Orthorhombic InPb2VO6 from first principles

This crystal was modelled from ScPb2VO6 (Amm2; itself made from PbZrO3 by substitution) by replacing Sc by In.

How was it computed?
Structure relaxed by LDA in the program VASP. Also run on that structure: LAK (VASP). Relaxed separately: the machine-learned potential PET-MAD-S 1.6.

Computing times, on virtual CPUs of a shared server
Method | k-points | One run
LDA (VASP) | 4×7×7 | 4.5 min on 1 CPU
LAK (VASP) | 4×7×7 | 5.6 min on 2 CPUs
PET-MAD-S 1.6 | n/a | under 1 s on 1 CPU
One run is the wall time to compute the 10-atom cell from scratch, at fixed geometry with those k-points, plus any analysis of its bands, orbitals and charges, which differs between methods.

Spin-orbit coupling is left out of the properties listed below, though the crystal holds Pb. In LDA, the conduction edge lies off the points of symmetry and was only roughly located, which at times puts the electron mass 10% or more off.

Where are the atoms?
The crystal is orthorhombic (Amm2). Its primitive cell in POSCAR format:
InPb2VO6
1.0
7.5207 0 0
0 2.9561 3.0651
0 -2.9561 3.0651
O In V Pb
6 1 1 2
Direct
0 0.0722 0.5301
0 0.5301 0.0722
0.7809 0.5727 0.5727
0.5 0.0217 0.575
0.5 0.575 0.0217
0.2191 0.5727 0.5727
0.5 0.5074 0.5074
0 0.4639 0.4639
0.7397 0.9491 0.9491
0.2603 0.9491 0.9491

V has 4 O at 1.68 to 1.78 Å; In has 6 O at 2.08 to 2.22 Å; Pb has 5 O at 2.33 to 2.69 Å.

What does the calculation predict?
Property | Method and value
Band gap (eV) | LDA gives 2.07, LAK gives 2.52
Formation energy (eV/atom) | LDA gives −1.992
Volume per atom (Å³) | LDA gives 13.63, PET-MAD-S 1.6 gives 14.30
Bulk modulus (GPa) | PET-MAD-S 1.6 gives 76
Harmonic-mean electron mass (m_e) | LDA gives 1.238
Harmonic-mean hole mass (m_e) | LDA gives 0.58

In LDA the gap is indirect; the valence edge is mainly O p and Pb s; the conduction edge is mainly V d.

What is known of its stability?
At 0 K, PET-MAD-S 1.6 finds it unstable, with imaginary vibration in a supercell of 40 atoms (down to 27i cm⁻¹).